Relaxed structures: GeSb2Se4

In GeSb2Se4, one Se atom in 16 (next to 6 Sb) was replaced by S or As. All runs used one cell of 28 atoms, in which the atoms and the lattice relaxed.

GeSb2Se4 (R3m), relaxed in rev-vdW-DF2 (VASP):
{"group": "R3m", "cell": {"a": 4.034, "c": 38.817}, "sites": [["Ge", "3a", 0, 0, 0.432], ["Sb", "3a", 0, 0, 0.0023], ["Sb", "3a", 0, 0, 0.5716], ["Se", "3a", 0, 0, 0.1313], ["Se", "3a", 0, 0, 0.2881], ["Se", "3a", 0, 0, 0.7097], ["Se", "3a", 0, 0, 0.865]]}

S substituting for Se (next to 6 Sb) in GeSb2Se4 (R3m), 1 in 16, relaxed in rev-vdW-DF2 (VASP):
{"group": "R3m", "cell": {"a": 8.052, "c": 38.748}, "sites": [["Ge", "3a", 0, 0, 0.4321], ["Ge", "9b", 0.0005, 0.5003, 0.4318], ["S", "3a", 0, 0, 0.2884], ["Sb", "3a", 0, 0, 0.0028], ["Sb", "3a", 0, 0, 0.5712], ["Sb", "9b", 0.0042, 0.5021, 0.0013], ["Sb", "9b", 0.1687, 0.3373, 0.906], ["Se", "3a", 0, 0, 0.1312], ["Se", "3a", 0, 0, 0.7079], ["Se", "3a", 0, 0, 0.8668], ["Se", "9b", 0, 0.5, 0.288], ["Se", "9b", 0.0014, 0.5007, 0.865], ["Se", "9b", 0.167, 0.3341, 0.4648], ["Se", "9b", 0.1673, 0.3345, 0.043]]}

As substituting for Se (next to 6 Sb) in GeSb2Se4 (R3m), 1 in 16, relaxed in rev-vdW-DF2 (VASP):
{"group": "R3m", "cell": {"a": 8.018, "c": 38.84}, "sites": [["As", "3a", 0, 0, 0.2882], ["Ge", "3a", 0, 0, 0.4325], ["Ge", "9b", 0.001, 0.5005, 0.4313], ["Sb", "3a", 0, 0, 0.0044], ["Sb", "3a", 0, 0, 0.5716], ["Sb", "9b", 0.0044, 0.5022, 0.0005], ["Sb", "9b", 0.1692, 0.3385, 0.9056], ["Se", "3a", 0, 0, 0.1308], ["Se", "3a", 0, 0, 0.7103], ["Se", "3a", 0, 0, 0.8651], ["Se", "9b", 0.0001, 0.5, 0.2882], ["Se", "9b", 0.0007, 0.5003, 0.1318], ["Se", "9b", 0.001, 0.5005, 0.8647], ["Se", "9b", 0.1674, 0.3349, 0.0436]]}
